Relaxed structures: BeHgZnTe3

Films of BeHgZnTe3 with (010) faces were cut to different thicknesses. Each has the bulk's composition, and bare surfaces. Indices refer to the conventional cell of the ordered crystal (Imm2). The in-plane lattice was held at the bulk's, and all atoms relaxed.

The (010) surface of BeHgZnTe3 (Imm2), 4.3 Å film, relaxed in HSE06 (VASP):
12
Lattice="18.6698 0 0 0 4.2825 0 0 0 15.1306" pbc="T T F"
Te 14.027 0 5.731
Te 7.507 0 6.488
Te 1.15 0 6.688
Hg 12.663 2.141 6.81
Be 0.164 2.141 7.412
Zn 15.832 0 7.563
Zn 6.497 2.141 7.568
Be 9.499 0 7.719
Hg 3.328 0 8.321
Te 10.485 2.141 8.443
Te 16.842 2.141 8.643
Te 4.692 2.141 9.4

The (010) surface of BeHgZnTe3 (Imm2), 4.3 Å film, relaxed in PBEsol (GPAW):
12
Lattice="18.4577 0 0 0 4.2485 0 0 0 15.1306" pbc="T T F"
Te 13.794 0 5.997
Te 1.076 0 6.37
Te 7.555 0 6.471
Hg 12.468 2.124 7.127
Be 0.161 2.124 7.202
Zn 6.477 2.124 7.454
Zn 15.705 0 7.677
Be 9.39 0 7.929
Hg 3.239 0 8.003
Te 16.784 2.124 8.66
Te 10.305 2.124 8.76
Te 4.565 2.124 9.134

The (010) surface of BeHgZnTe3 (Imm2), 4.3 Å film, relaxed in r2SCAN (VASP):
12
Lattice="18.6681 0 0 0 4.2856 0 0 0 15.1306" pbc="T T F"
Te 14.043 0 5.727
Te 7.487 0 6.496
Te 1.148 0 6.682
Hg 12.676 2.143 6.825
Be 0.161 2.143 7.413
Zn 15.822 0 7.563
Zn 6.488 2.143 7.567
Be 9.495 0 7.717
Hg 3.342 0 8.306
Te 10.483 2.143 8.449
Te 16.821 2.143 8.635
Te 4.709 2.143 9.404

The (010) surface of BeHgZnTe3 (Imm2), 6.4 Å film, relaxed in HSE06 (VASP):
18
Lattice="18.6698 0 0 0 4.2825 0 0 0 17.2612" pbc="T T F"
Te 1.126 0 6.23
Te 14.252 0 6.271
Te 7.92 0 6.478
Be 0.15 2.141 6.941
Hg 12.667 2.141 6.923
Zn 6.565 2.141 7.011
Hg 2.619 0 8.631
Be 9.104 0 8.631
Zn 15.486 0 8.631
Te 4.515 2.141 8.631
Te 10.474 2.141 8.631
Te 17.133 2.141 8.631
Zn 6.565 2.141 10.25
Be 0.15 2.141 10.321
Hg 12.667 2.141 10.338
Te 7.92 0 10.783
Te 1.126 0 11.031
Te 14.252 0 10.99

The (010) surface of BeHgZnTe3 (Imm2), 6.4 Å film, relaxed in PBEsol (GPAW):
18
Lattice="18.4577 0 0 0 4.2485 0 0 0 17.2612" pbc="T T F"
Te 1.125 0 6.216
Te 14.126 0 6.292
Te 7.809 0 6.479
Be 0.159 2.124 6.953
Hg 12.544 2.124 6.972
Zn 6.488 2.124 7.06
Hg 2.553 0 8.631
Be 8.981 0 8.631
Zn 15.317 0 8.631
Te 4.439 2.124 8.631
Te 10.333 2.124 8.631
Te 16.923 2.124 8.631
Zn 6.488 2.124 10.202
Be 0.159 2.124 10.308
Hg 12.544 2.124 10.289
Te 7.809 0 10.782
Te 1.125 0 11.045
Te 14.126 0 10.97

The (010) surface of BeHgZnTe3 (Imm2), 6.4 Å film, relaxed in r2SCAN (VASP):
18
Lattice="18.6681 0 0 0 4.2856 0 0 0 17.2612" pbc="T T F"
Te 1.124 0 6.207
Te 14.284 0 6.281
Te 7.889 0 6.471
Be 0.148 2.143 6.926
Zn 6.56 2.143 7.033
Hg 12.689 2.143 6.951
Hg 2.592 0 8.631
Be 9.088 0 8.631
Zn 15.503 0 8.631
Te 4.51 2.143 8.631
Te 10.465 2.143 8.631
Te 17.133 2.143 8.631
Zn 6.56 2.143 10.228
Be 0.148 2.143 10.335
Hg 12.689 2.143 10.31
Te 7.889 0 10.79
Te 14.284 0 10.98
Te 1.124 0 11.055

The (010) surface of BeHgZnTe3 (Imm2), 8.5 Å film, relaxed in HSE06 (VASP):
24
Lattice="18.6698 0 0 0 4.2825 0 0 0 19.3919" pbc="T T F"
Te 0.967 0 6.285
Te 7.924 0 6.336
Te 14.384 0 6.265
Zn 6.633 2.141 7.004
Hg 12.817 2.141 6.996
Be 0.091 2.141 7.133
Hg 2.765 0 8.422
Be 9.207 0 8.394
Te 10.538 2.141 8.525
Zn 15.573 0 8.602
Te 4.61 2.141 8.628
Te 17.176 2.141 8.91
Te 7.841 0 10.482
Te 13.945 0 10.763
Zn 6.238 2.141 10.79
Te 1.203 0 10.867
Hg 12.1 2.141 10.97
Be 18.542 2.141 10.998
Be 9.426 0 12.259
Hg 3.482 0 12.396
Zn 15.968 0 12.388
Te 5.049 2.141 13.127
Te 10.302 2.141 13.107
Te 17.259 2.141 13.055

The (010) surface of BeHgZnTe3 (Imm2), 8.5 Å film, relaxed in PBEsol (GPAW):
24
Lattice="18.4577 0 0 0 4.2485 0 0 0 19.3919" pbc="T T F"
Te 0.968 0 6.285
Te 7.809 0 6.34
Te 14.262 0 6.296
Zn 6.556 2.124 7.049
Hg 12.698 2.124 7.048
Be 0.105 2.124 7.152
Be 9.085 0 8.397
Hg 2.715 0 8.45
Te 10.402 2.124 8.525
Zn 15.399 0 8.626
Te 4.554 2.124 8.652
Te 16.965 2.124 8.918
Te 7.736 0 10.474
Te 13.783 0 10.74
Zn 6.17 2.124 10.766
Te 1.173 0 10.867
Hg 11.944 2.124 10.942
Be 18.314 2.124 10.995
Be 9.334 0 12.239
Hg 3.469 0 12.344
Zn 15.785 0 12.343
Te 5.033 2.124 13.096
Te 10.197 2.124 13.107
Te 17.038 2.124 13.052

The (010) surface of BeHgZnTe3 (Imm2), 8.5 Å film, relaxed in r2SCAN (VASP):
24
Lattice="18.6681 0 0 0 4.2856 0 0 0 19.3919" pbc="T T F"
Te 0.962 0 6.273
Te 7.888 0 6.321
Te 14.429 0 6.274
Zn 6.623 2.143 7.009
Hg 12.851 2.143 7.017
Be 0.085 2.143 7.128
Hg 2.75 0 8.43
Be 9.196 0 8.376
Te 10.536 2.143 8.503
Zn 15.576 0 8.617
Te 4.614 2.143 8.633
Te 17.165 2.143 8.913
Te 7.831 0 10.479
Te 13.948 0 10.759
Zn 6.242 2.143 10.774
Te 1.202 0 10.889
Hg 12.085 2.143 10.962
Be 18.53 2.143 11.015
Be 9.419 0 12.264
Hg 3.517 0 12.375
Zn 15.957 0 12.383
Te 5.095 2.143 13.118
Te 10.296 2.143 13.119
Te 17.222 2.143 13.071
